Nd5Co2As (I4/mcm)

The starting structure is that of Er5Au2Sb (I4/mcm), with Er replaced by Nd, Au replaced by Co, and Sb replaced by As.

Method
VASP relaxed the atoms and the lattice in PBE, with PBE PAW potentials (Co, As, Nd_3), a 520 eV cutoff, Gaussian smearing of 0.1 eV and 5×5×5 k-points along the computed cell's own vectors. The spins are collinear and spin–orbit coupling is left out, so no moment has an orbital part. An atom's moment is the part within a sphere round it, so the atoms' moments needn't add up to the cell's.

Computing times, on virtual CPUs of a shared Intel Xeon server
Method | k-points | Work | Runs | Total CPU time
PBE (VASP) | 5×5×5 | 1 cell of 16 atoms, relaxed | 5 | 3.8 h
A total includes any relaxation, mostly from another method's geometry, and further runs for band edges, spin states, other properties or references, whose cells and meshes can differ.

The 4f electrons of Nd are frozen in the core, as in Nd³⁺, so no computed moment includes theirs. By Hund's rules the free ion has 3.27 μB, from spin and orbit together, and a crystal's field can lower that. The PBE formation energy is against the pure elements, each relaxed by the same method, and has no fitted corrections. In a test on known compounds, such values lay typically 0.05 eV per atom from measured enthalpies, and over 0.18 in one case of ten. It doesn't show whether the crystal is stable against other compounds.

Structure
The crystal is tetragonal, I4/mcm (No. 140), with a = 7.799 Å, c = 13.152 Å. These and the sites are of the conventional cell, and the computed one has 16 atoms.

Element | Site | Position | Spin moment in PBE, without the 4f electrons of Nd (μB)
Co | 8h | 0.3675, 0.1325, 0 | 0.00
As | 4a | 0, 0, 1/4 | 0.00
Nd | 4c | 0, 0, 0 | 0.00
Nd | 16l | 0.1613, 0.3387, 0.1389 | 0.00

Results
Net spin moment of the 16-atom cell, without the 4f electrons of Nd: PBE gives 0.00 μB
Formation energy: PBE gives −0.374 eV/atom
Volume: PBE gives 25.00 Å³ per atom

In PBE the state given has no atom with a moment of 0.1 μB or more, and no gap or one of under 0.1 eV. Its spins started with sizes of 2.5 μB on Co. The crystal was first relaxed from a start with parallel spins, and two other patterns of signs were then tried at that geometry. Both ended with much the same moments as the first. An order that wasn't tried may lie lower. The relaxation kept the symmetry of the atoms and their starting spins. Any distortions of under 0.02 Å were then averaged out.